In3Al3Sb3PAs2 (Cm)

In3Al3Sb3PAs2 was modelled from In3Al3P4As2 (Cm; itself made from InP by substitution) by replacing 75% of the P by Sb in an ordered pattern.

PBEsol: plane-wave DFT (VASP), gave the structure
mBJ: DFT with a model potential (VASP), at the PBEsol geometry
MACE-MPA-0+D3(BJ): machine-learned potential, relaxed for itself

Computing times, on virtual CPUs of a shared server
Method | k-points | One run
PBEsol (VASP) | 6×6×3 | 3.7 min on 2 CPUs
mBJ (VASP) | 6×6×3 | 4.1 min on 4 CPUs
MACE-MPA-0+D3(BJ) | n/a | under 1 s on 1 CPU
One run is the wall time to compute the 12-atom cell from scratch, at fixed geometry with those k-points, plus any analysis of its bands, orbitals and charges, which differs between methods.

The formation energy's elemental references include orthorhombic P.

The crystal is monoclinic, Cm (No. 8), with a = 15.986 Å, b = 4.259 Å, c = 10.213 Å, β = 106.0°. Its sites are Al 2a (0.5426, 0, 0.1158), 2a (0.9422, 0, 0.3761), 2a (0.8943, 0, 0.8035); P 2a (0.4104, 0, 0.9316); Sb 2a (0.6752, 0, 0.0012), 2a (0.7453, 0, 0.6054), 2a (0.9995, 0, 0.6443); As 2a (0.0595, 0, 0.2550), 2a (0.3585, 0, 0.3173); In 2a (0.2896, 0, 0.0543), 2a (0.2238, 0, 0.4241), 2a (0.6091, 0, 0.7214).

Property | PBEsol | mBJ | MACE-MPA-0+D3(BJ)
Band gap (eV) | 0.00 | 0.62 | n/a
Formation energy (eV/atom) | −0.163 | n/a | −0.156
Volume per atom (Å³) | 27.85 | n/a | 27.68
Bulk modulus (GPa) | n/a | n/a | 59

It has no band gap in PBEsol.

At 0 K, MACE-MPA-0+D3(BJ) finds no imaginary vibration in a supercell of 24 atoms. Its PBEsol energy of mixing from In3Al3P4As2 and In3Al3Sb4As2 in the Cm structure is +17 meV/atom.